NbCr2As3 (Amm2)

NbCr2As3 was built from NbW2N3 (Amm2; itself made from WN by substitution) by replacing N by As, then replacing W by Cr.

We optimised the atoms and lattice with plane-wave PBEsol in GPAW, keeping the symmetry. For comparison we relaxed it with the machine-learned potential PET-OMat-S.

Computing times, on virtual CPUs of a shared server
Method | k-points | One run
PBEsol (GPAW) | 12×12×12 | 17 min on 8 CPUs
PET-OMat-S | n/a | under 1 s on 1 CPU
One run is the wall time to compute the 6-atom cell from scratch, at fixed geometry with those k-points, plus any analysis of its bands, orbitals and charges, which differs between methods.

The density of states is a broadened average over interpolated bands, and can be 20% or more from the value at the Fermi level itself. The spins were started parallel, and another order may lie lower.

The crystal is orthorhombic (Amm2). Its primitive cell in POSCAR format:
NbCr2As3
1.0
0 -3.2299 0
3.3046 0 0
0 1.615 8.3986
As Nb Cr
3 1 2
Direct
0.4447 0 0.8894
0.7858 0 0.5716
0.1026 0 0.2052
0.6681 0.5 0.3362
0.9946 0.5 0.9893
0.3375 0.5 0.675

Property | PBEsol | PET-OMat-S
Formation energy (eV/atom) | n/a | −0.208
Spin moment per atom (μB) | 0.18 | n/a
Volume per atom (Å³) | 14.94 | 15.63
Bulk modulus (GPa) | n/a | 166
Density of states at E_F (states/eV per atom) | 0.72 | n/a

It has no band gap in PBEsol, and the states at the Fermi level are mainly Cr d.

At 0 K, PET-OMat-S finds no imaginary vibration in a supercell of 24 atoms.